Relaxed structures: Ag2ZnSnSTe3

Biaxial strain was applied to Ag2ZnSnSTe3 in the (001) plane. Positive strain is tensile. Indices refer to the conventional cell of the ordered crystal (Cm). The atoms and the rest of the lattice relaxed, so that the only stress is the imposed one.

Ag2ZnSnSTe3 (Cm), relaxed in PBEsol (VASP):
{"group": "Cm", "cell": {"a": 8.452, "b": 8.67, "c": 7.537, "beta": 123.81}, "sites": [["Ag", "4b", 0.001, 0.2242, 0.9986], ["S", "2a", 0.3709, 0.5, 0.7545], ["Sn", "2a", 0.4999, 0.5, 0.5263], ["Te", "2a", 0.3993, 0, 0.7858], ["Te", "4b", 0.3885, 0.237, 0.273], ["Zn", "2a", 0.0359, 0.5, 0.539]]}

Ag2ZnSnSTe3 (Cm), -2% biaxial strain in the (001) plane, relaxed in PBEsol (VASP):
{"group": "Cm", "cell": {"a": 8.283, "b": 8.497, "c": 7.633, "beta": 122.61}, "sites": [["Ag", "4b", 0.499, 0.2778, 0.0005], ["S", "2a", 0.1303, 0, 0.2479], ["Sn", "2a", 0.4996, 0.5, 0.4744], ["Te", "2a", 0.1003, 0.5, 0.2152], ["Te", "4b", 0.1109, 0.264, 0.7259], ["Zn", "2a", 0.4648, 0, 0.461]]}

Ag2ZnSnSTe3 (Cm), -2% biaxial strain in the (001) plane, relaxed in r2SCAN (VASP):
{"group": "Cm", "cell": {"a": 8.31, "b": 8.534, "c": 7.76, "beta": 122.21}, "sites": [["Ag", "4b", 0.4981, 0.2794, 0.9998], ["S", "2a", 0.1327, 0, 0.255], ["Sn", "2a", 0.4993, 0.5, 0.4741], ["Te", "2a", 0.1035, 0.5, 0.2185], ["Te", "4b", 0.108, 0.2621, 0.721], ["Zn", "2a", 0.467, 0, 0.4621]]}

Ag2ZnSnSTe3 (Cm), -1% biaxial strain in the (001) plane, relaxed in PBEsol (VASP):
{"group": "Cm", "cell": {"a": 8.368, "b": 8.584, "c": 7.584, "beta": 123.2}, "sites": [["Ag", "4b", 0.4989, 0.2768, 0.001], ["S", "2a", 0.1298, 0, 0.2466], ["Sn", "2a", 0.5, 0.5, 0.474], ["Te", "2a", 0.1006, 0.5, 0.2147], ["Te", "4b", 0.1111, 0.2635, 0.7265], ["Zn", "2a", 0.4645, 0, 0.461]]}

Ag2ZnSnSTe3 (Cm), -1% biaxial strain in the (001) plane, relaxed in r2SCAN (VASP):
{"group": "Cm", "cell": {"a": 8.395, "b": 8.622, "c": 7.714, "beta": 122.77}, "sites": [["Ag", "4b", 0.4993, 0.2778, 0.0003], ["S", "2a", 0.1311, 0, 0.2535], ["Sn", "2a", 0.4989, 0.5, 0.4738], ["Te", "2a", 0.1032, 0.5, 0.2185], ["Te", "4b", 0.109, 0.2617, 0.7214], ["Zn", "2a", 0.4651, 0, 0.4621]]}

Ag2ZnSnSTe3 (Cm), +1% biaxial strain in the (001) plane, relaxed in PBEsol (VASP):
{"group": "Cm", "cell": {"a": 8.537, "b": 8.757, "c": 7.489, "beta": 124.43}, "sites": [["Ag", "4b", 0.4989, 0.275, 0.0018], ["S", "2a", 0.1285, 0, 0.2444], ["Sn", "2a", 0.0004, 0, 0.4735], ["Te", "2a", 0.1008, 0.5, 0.2136], ["Te", "4b", 0.1117, 0.2625, 0.7277], ["Zn", "2a", 0.4638, 0, 0.4608]]}

Ag2ZnSnSTe3 (Cm), +1% biaxial strain in the (001) plane, relaxed in r2SCAN (VASP):
{"group": "Cm", "cell": {"a": 8.564, "b": 8.796, "c": 7.623, "beta": 123.96}, "sites": [["Ag", "4b", 0.0009, 0.224, 0.9988], ["S", "2a", 0.3701, 0.5, 0.7484], ["Sn", "2a", 0.0003, 0, 0.5263], ["Te", "2a", 0.3962, 0, 0.7826], ["Te", "4b", 0.3907, 0.2391, 0.2775], ["Zn", "2a", 0.0356, 0.5, 0.5388]]}

Ag2ZnSnSTe3 (Cm), +2% biaxial strain in the (001) plane, relaxed in PBEsol (VASP):
{"group": "Cm", "cell": {"a": 8.621, "b": 8.844, "c": 7.441, "beta": 125.05}, "sites": [["Ag", "4b", 0.4988, 0.2743, 0.0022], ["S", "2a", 0.128, 0, 0.2434], ["Sn", "2a", 0.0006, 0, 0.4731], ["Te", "2a", 0.101, 0.5, 0.2129], ["Te", "4b", 0.112, 0.262, 0.7283], ["Zn", "2a", 0.4635, 0, 0.4608]]}

Ag2ZnSnSTe3 (Cm), +2% biaxial strain in the (001) plane, relaxed in r2SCAN (VASP):
{"group": "Cm", "cell": {"a": 8.649, "b": 8.883, "c": 7.577, "beta": 124.58}, "sites": [["Ag", "4b", 0.0007, 0.2249, 0.9984], ["S", "2a", 0.3708, 0.5, 0.7495], ["Sn", "2a", 0.0004, 0, 0.527], ["Te", "2a", 0.3962, 0, 0.7831], ["Te", "4b", 0.3902, 0.2397, 0.277], ["Zn", "2a", 0.036, 0.5, 0.5382]]}

Ag2ZnSnSTe3 (Cm), +2% biaxial strain in the (001) plane, other dimensions held, relaxed in PBEsol (VASP):
{"group": "Cm", "cell": {"a": 8.621, "b": 8.844, "c": 7.584, "beta": 124.34}, "sites": [["Ag", "4b", 0.0007, 0.2261, 0.9986], ["S", "2a", 0.3726, 0.5, 0.7558], ["Sn", "2a", 0.4998, 0.5, 0.5272], ["Te", "2a", 0.3981, 0, 0.7846], ["Te", "4b", 0.3881, 0.2385, 0.2729], ["Zn", "2a", 0.0371, 0.5, 0.5382]]}

Ag2ZnSnSTe3 (Cm), +2% biaxial strain in the (001) plane, other dimensions held, relaxed in r2SCAN (VASP):
{"group": "Cm", "cell": {"a": 8.649, "b": 8.883, "c": 7.715, "beta": 123.88}, "sites": [["Ag", "4b", 0.4995, 0.2746, 0.0007], ["S", "2a", 0.1291, 0, 0.2518], ["Sn", "2a", 0.4994, 0.5, 0.4727], ["Te", "2a", 0.105, 0.5, 0.2195], ["Te", "4b", 0.1094, 0.2598, 0.7215], ["Zn", "2a", 0.4636, 0, 0.4627]]}
